Relaxed structures: SiNH6F

Hydrostatic pressure was applied to SiNH6F. The atoms and the lattice relaxed at each pressure.

SiNH6F (R3m), unstable to distortion according to a learned potential, relaxed in PBEsol+D3 (SIESTA):
{"group": "R3m", "cell": {"a": 4.457, "c": 14.873}, "sites": [["F", "3a", 0, 0, 0.5109], ["H", "9b", 0.1853, 0.3705, 0.0294], ["H", "9b", 0.1989, 0.3978, 0.5216], ["N", "3a", 0, 0, 0.8772], ["Si", "3a", 0, 0, 0.9981]]}

SiNH6F (R3m), at 0.5 GPa, relaxed in HSE06+D3 (VASP) (doubtful: two programs disagree under rev-vdW-DF2):
{"group": "R3m", "cell": {"a": 4.524, "c": 15.085}, "sites": [["F", "3a", 0, 0, 0.5183], ["H", "9b", 0.1783, 0.3566, 0.0261], ["H", "9b", 0.2055, 0.411, 0.5229], ["N", "3a", 0, 0, 0.8775], ["Si", "3a", 0, 0, 0.9963]]}

SiNH6F (R3m), at 0.5 GPa, relaxed in rev-vdW-DF2 (VASP) (doubtful: two programs disagree under rev-vdW-DF2):
{"group": "R3m", "cell": {"a": 4.566, "c": 14.81}, "sites": [["F", "3a", 0, 0, 0.5203], ["H", "9b", 0.1783, 0.3566, 0.0279], ["H", "9b", 0.205, 0.4101, 0.5207], ["N", "3a", 0, 0, 0.8755], ["Si", "3a", 0, 0, 0.9977]]}

SiNH6F (R3m), at 0.5 GPa, relaxed in r2SCAN+D3(BJ) (VASP) (doubtful: two programs disagree under rev-vdW-DF2):
{"group": "R3m", "cell": {"a": 4.539, "c": 14.262}, "sites": [["F", "3a", 0, 0, 0.4752], ["H", "9b", 0.0219, 0.5109, 0.3034], ["H", "9b", 0.0772, 0.5386, 0.8154], ["N", "3a", 0, 0, 0.1274], ["Si", "3a", 0, 0, 0.0017]]}

SiNH6F (R3m), at 1 GPa, relaxed in HSE06+D3 (VASP) (doubtful: two programs disagree under rev-vdW-DF2):
{"group": "R3m", "cell": {"a": 4.511, "c": 14.792}, "sites": [["F", "3a", 0, 0, 0.5191], ["H", "9b", 0.1787, 0.3575, 0.0275], ["H", "9b", 0.205, 0.4101, 0.5214], ["N", "3a", 0, 0, 0.8761], ["Si", "3a", 0, 0, 0.9972]]}

SiNH6F (R3m), at 1 GPa, relaxed in rev-vdW-DF2 (VASP) (doubtful: two programs disagree under rev-vdW-DF2):
{"group": "R3m", "cell": {"a": 4.554, "c": 14.449}, "sites": [["F", "3a", 0, 0, 0.5223], ["H", "9b", 0.1787, 0.3574, 0.0295], ["H", "9b", 0.2046, 0.4091, 0.5187], ["N", "3a", 0, 0, 0.8736], ["Si", "3a", 0, 0, 0.9986]]}

SiNH6F (R3m), at 1 GPa, relaxed in r2SCAN+D3(BJ) (VASP) (doubtful: two programs disagree under rev-vdW-DF2):
{"group": "R3m", "cell": {"a": 4.525, "c": 13.959}, "sites": [["F", "3a", 0, 0, 0.527], ["H", "9b", 0.178, 0.3561, 0.0313], ["H", "9b", 0.2048, 0.4097, 0.5161], ["N", "3a", 0, 0, 0.8708], ["Si", "3a", 0, 0, 0.9991]]}

SiNH6F (R3m), at 2 GPa, relaxed in HSE06+D3 (VASP) (doubtful: two programs disagree under rev-vdW-DF2):
{"group": "R3m", "cell": {"a": 4.489, "c": 14.277}, "sites": [["F", "3a", 0, 0, 0.478], ["H", "9b", 0.0256, 0.5128, 0.3035], ["H", "9b", 0.0751, 0.5376, 0.8147], ["N", "3a", 0, 0, 0.1267], ["Si", "3a", 0, 0, 0.0015]]}

SiNH6F (R3m), at 2 GPa, relaxed in rev-vdW-DF2 (VASP) (doubtful: two programs disagree under rev-vdW-DF2):
{"group": "R3m", "cell": {"a": 4.53, "c": 13.82}, "sites": [["F", "3a", 0, 0, 0.4719], ["H", "9b", 0.0257, 0.5129, 0.301], ["H", "9b", 0.074, 0.537, 0.8185], ["N", "3a", 0, 0, 0.1304], ["Si", "3a", 0, 0, 0.9999]]}

SiNH6F (R3m), at 2 GPa, relaxed in r2SCAN+D3(BJ) (VASP) (doubtful: two programs disagree under rev-vdW-DF2):
{"group": "R3m", "cell": {"a": 4.498, "c": 13.419}, "sites": [["F", "3a", 0, 0, 0.4669], ["H", "9b", 0.0246, 0.5123, 0.2996], ["H", "9b", 0.0746, 0.5373, 0.8208], ["N", "3a", 0, 0, 0.1329], ["Si", "3a", 0, 0, 0.9997]]}

SiNH6F (R3m), at 2 GPa, relaxed in PBEsol+D3 (SIESTA):
{"group": "R3m", "cell": {"a": 4.438, "c": 13.834}, "sites": [["F", "3a", 0, 0, 0.4824], ["H", "9b", 0.0386, 0.5193, 0.2995], ["H", "9b", 0.0625, 0.5313, 0.8173], ["N", "3a", 0, 0, 0.1287], ["Si", "3a", 0, 0, 0.9993]]}
